Relaxed structures: Mg3CuAl3Ge2

Films of Mg3CuAl3Ge2 with (10-10) faces were cut to different thicknesses. Each has the bulk's composition, and bare surfaces. Indices refer to the conventional cell of the ordered crystal (P-62m). The in-plane lattice was held at the bulk's, and all atoms relaxed.

Mg3CuAl3Ge2 (P-62m), relaxed in r2SCAN+D3(BJ):
{"group": "P-62m", "cell": {"a": 6.632, "c": 3.989}, "sites": [["Al", "3g", 0, 0.2386, 0.5], ["Cu", "1a", 0, 0, 0], ["Ge", "2d", "1/3", "2/3", 0.5], ["Mg", "3f", 0, 0.5981, 0]]}

The (10-10) surface of Mg3CuAl3Ge2 (P-62m), 5.8 Å film, relaxed in r2SCAN:
9
Lattice="6.6773 0 0 0 4.0185 0 0 0 17.6442" pbc="T T F"
Mg 1.848 0 6.617
Ge 0.015 2.009 6.701
Al 4.223 2.009 7.46
Cu 3.387 0 8.822
Mg 6.128 0 8.822
Al 1.685 2.009 8.822
Al 4.223 2.009 10.185
Ge 0.015 2.009 10.943
Mg 1.848 0 11.028

The (10-10) surface of Mg3CuAl3Ge2 (P-62m), 5.8 Å film, relaxed in PBEsol:
9
Lattice="6.6974 0 0 0 3.9949 0 0 0 17.6442" pbc="T T F"
Mg 1.906 0 6.597
Ge 0.009 1.997 6.697
Al 4.211 1.997 7.44
Cu 3.385 0 8.822
Mg 6.121 0 8.822
Al 1.683 1.997 8.822
Al 4.211 1.997 10.204
Ge 0.009 1.997 10.947
Mg 1.906 0 11.047

The (10-10) surface of Mg3CuAl3Ge2 (P-62m), 5.8 Å film, relaxed in r2SCAN+D3(BJ):
9
Lattice="6.6329 0 0 0 3.9882 0 0 0 17.6442" pbc="T T F"
Mg 1.863 0 6.6
Ge 0.009 1.994 6.684
Al 4.182 1.994 7.45
Cu 3.359 0 8.822
Mg 6.086 0 8.822
Al 1.662 1.994 8.822
Al 4.182 1.994 10.194
Mg 1.863 0 11.044
Ge 0.009 1.994 10.96

The (10-10) surface of Mg3CuAl3Ge2 (P-62m), 11.6 Å film, relaxed in r2SCAN:
18
Lattice="6.6773 0 0 0 4.0185 0 0 0 23.4443" pbc="T T F"
Mg 1.803 0 6.661
Ge 0.013 2.009 6.826
Al 4.196 2.009 7.466
Cu 3.365 0 8.798
Mg 6.072 0 8.774
Al 1.713 2.009 8.823
Al 4.169 2.009 10.176
Ge 0.024 2.009 10.832
Mg 2.015 0 11.128
Mg 5.354 0 12.317
Ge 3.363 2.009 12.613
Al 0.83 2.009 13.268
Cu 0.027 0 14.646
Al 5.051 2.009 14.621
Mg 2.733 0 14.671
Al 0.858 2.009 15.978
Ge 3.352 2.009 16.618
Mg 5.142 0 16.783

The (10-10) surface of Mg3CuAl3Ge2 (P-62m), 11.6 Å film, relaxed in PBEsol:
18
Lattice="6.6974 0 0 0 3.9949 0 0 0 23.4443" pbc="T T F"
Mg 1.845 0 6.642
Ge 0.014 1.997 6.811
Al 4.202 1.997 7.442
Cu 3.373 0 8.801
Mg 6.082 0 8.778
Al 1.713 1.997 8.824
Al 4.177 1.997 10.172
Ge 0.019 1.997 10.825
Mg 2.016 0 11.127
Mg 5.365 0 12.318
Ge 3.368 1.997 12.619
Al 0.828 1.997 13.272
Cu 0.024 0 14.643
Al 5.061 1.997 14.62
Mg 2.734 0 14.667
Al 0.853 1.997 16.002
Ge 3.363 1.997 16.633
Mg 5.194 0 16.802

The (10-10) surface of Mg3CuAl3Ge2 (P-62m), 11.6 Å film, relaxed in r2SCAN+D3(BJ):
18
Lattice="6.6329 0 0 0 3.9882 0 0 0 23.4443" pbc="T T F"
Mg 1.808 0 6.671
Ge 0.01 1.994 6.836
Al 4.163 1.994 7.473
Cu 3.341 0 8.819
Mg 6.036 0 8.795
Al 1.698 1.994 8.836
Al 4.139 1.994 10.184
Ge 0.022 1.994 10.833
Mg 1.997 0 11.139
Mg 5.314 0 12.305
Ge 3.338 1.994 12.612
Al 0.823 1.994 13.26
Cu 0.024 0 14.625
Mg 2.72 0 14.649
Al 5.015 1.994 14.609
Al 0.847 1.994 15.971
Ge 3.327 1.994 16.608
Mg 5.125 0 16.774

The (10-10) surface of Mg3CuAl3Ge2 (P-62m), 17.4 Å film, relaxed in r2SCAN:
27
Lattice="6.6773 0 0 0 4.0185 0 0 0 29.2444" pbc="T T F"
Mg 1.824 0 6.668
Ge 0.013 2.009 6.836
Al 4.188 2.009 7.47
Cu 3.365 0 8.837
Mg 6.072 0 8.779
Al 1.719 2.009 8.827
Al 4.169 2.009 10.198
Ge 0.023 2.009 10.81
Mg 1.999 0 11.148
Mg 5.351 0 12.296
Ge 3.338 2.009 12.683
Al 0.79 2.009 13.246
Mg 2.672 0 14.622
Cu 6.676 0 14.622
Al 5.076 2.009 14.622
Al 0.79 2.009 15.999
Ge 3.338 2.009 16.561
Mg 5.351 0 16.948
Mg 1.999 0 18.097
Ge 0.023 2.009 18.435
Al 4.169 2.009 19.047
Cu 3.365 0 20.407
Al 1.719 2.009 20.418
Mg 6.072 0 20.466
Al 4.188 2.009 21.774
Ge 0.013 2.009 22.408
Mg 1.824 0 22.576

The (10-10) surface of Mg3CuAl3Ge2 (P-62m), 17.4 Å film, relaxed in PBEsol:
27
Lattice="6.6974 0 0 0 3.9949 0 0 0 29.2444" pbc="T T F"
Mg 1.864 0 6.634
Ge 0.014 1.997 6.82
Al 4.199 1.997 7.428
Cu 3.372 0 8.825
Mg 6.085 0 8.77
Al 1.721 1.997 8.819
Al 4.181 1.997 10.184
Ge 0.021 1.997 10.798
Mg 2.007 0 11.138
Mg 5.363 0 12.292
Ge 3.346 1.997 12.677
Al 0.789 1.997 13.243
Mg 2.672 0 14.622
Cu 6.69 0 14.622
Al 5.085 1.997 14.622
Al 0.789 1.997 16.001
Ge 3.346 1.997 16.568
Mg 5.363 0 16.952
Mg 2.007 0 18.106
Ge 0.021 1.997 18.446
Al 4.181 1.997 19.06
Cu 3.372 0 20.419
Al 1.721 1.997 20.425
Mg 6.085 0 20.474
Al 4.199 1.997 21.816
Ge 0.014 1.997 22.424
Mg 1.864 0 22.611

The (10-10) surface of Mg3CuAl3Ge2 (P-62m), 17.4 Å film, relaxed in r2SCAN+D3(BJ):
27
Lattice="6.6329 0 0 0 3.9882 0 0 0 29.2444" pbc="T T F"
Mg 1.827 0 6.692
Ge 0.009 1.994 6.864
Al 4.156 1.994 7.491
Mg 6.036 0 8.815
Cu 3.339 0 8.873
Al 1.703 1.994 8.855
Al 4.14 1.994 10.22
Ge 0.022 1.994 10.829
Mg 1.983 0 11.175
Mg 5.311 0 12.305
Ge 3.317 1.994 12.694
Al 0.786 1.994 13.252
Mg 2.663 0 14.622
Cu 6.632 0 14.622
Al 5.041 1.994 14.622
Al 0.786 1.994 15.992
Ge 3.317 1.994 16.551
Mg 5.311 0 16.939
Mg 1.983 0 18.069
Ge 0.022 1.994 18.415
Al 4.14 1.994 19.024
Cu 3.339 0 20.371
Mg 6.036 0 20.43
Al 1.703 1.994 20.389
Al 4.156 1.994 21.753
Ge 0.009 1.994 22.381
Mg 1.827 0 22.553
